Crystal record: TaNbMnNi5 (P21/m)

The starting structure is that of TaNi3 (P21/m), with the Ni on one of its sites replaced by Mn, and the Ta on one of its sites replaced by Nb.

Method
VASP relaxed the atoms and the lattice in PBE, with PBE PAW potentials (Mn_pv, Ni_pv, Nb_pv, Ta_pv), a 520 eV cutoff, Gaussian smearing of 0.1 eV and 6×5×3 k-points along the computed cell's own vectors. The spins are collinear and spin–orbit coupling is left out, so no moment has an orbital part. An atom's moment is the part within a sphere round it, so the atoms' moments needn't add up to the cell's. In a test, such moments on V to Ni lay typically 0.2 to 0.4 μB from measured ordered moments. In a test, a search of spin orders like the one below ended with antiparallel spins for three in four known antiferromagnets, and with parallel ones for seven in eight ferromagnets.

Computing times, on virtual CPUs of a shared Intel Xeon server
Method | k-points | Work | Runs | Total CPU time
PBE (VASP) | 6×5×3 | 1 cell of 16 atoms, relaxed | 4 | 2.7 h
A total includes any relaxation, mostly from another method's geometry, and further runs for band edges, spin states, other properties or references, whose cells and meshes can differ.

The PBE formation energy is against the pure elements, each relaxed by the same method, and has no fitted corrections. In a test on known compounds, such values lay typically 0.05 eV per atom from measured enthalpies, and over 0.18 in one case of ten. It doesn't show whether the crystal is stable against other compounds.

Results
Property | Method and value
Net spin moment of the 16-atom cell | PBE gives 5.25 μB
Formation energy | PBE gives −0.229 eV/atom
Volume | PBE gives 12.60 Å³ per atom

In PBE the state given has parallel spins, and no gap or one of under 0.1 eV. Its spins started with sizes of 4 μB on Mn and 1.5 μB on Ni. The crystal was first relaxed from a start with parallel spins, and one other pattern of signs was then tried at that geometry. The first state is the one given. The other had antiparallel spins that cancel, and lay 62 meV per atom of Mn above it. An order that wasn't tried may lie lower. The relaxation kept the symmetry of the atoms and their starting spins. Any distortions of under 0.02 Å were then averaged out.

Structure
The crystal is monoclinic, P21/m (No. 11), with a = 4.570 Å, b = 5.154 Å, c = 8.722 Å, β = 101.2°. These and the sites are of the conventional cell, and the computed one has 16 atoms.

Element | Site | Position | Spin moment in PBE (μB)
Mn | 2e | 0.3463, 1/4, 0.6216 | 2.50
Ni | 4f | 0.7057, 0.0001, 0.1240 | 0.07
Ni | 4f | 0.1251, 0.0016, 0.3709 | 0.16
Ni | 2e | 0.2041, 1/4, 0.1270 | 0.04
Nb | 2e | 0.2059, 3/4, 0.1238 | −0.12
Ta | 2e | 0.6272, 1/4, 0.3749 | −0.22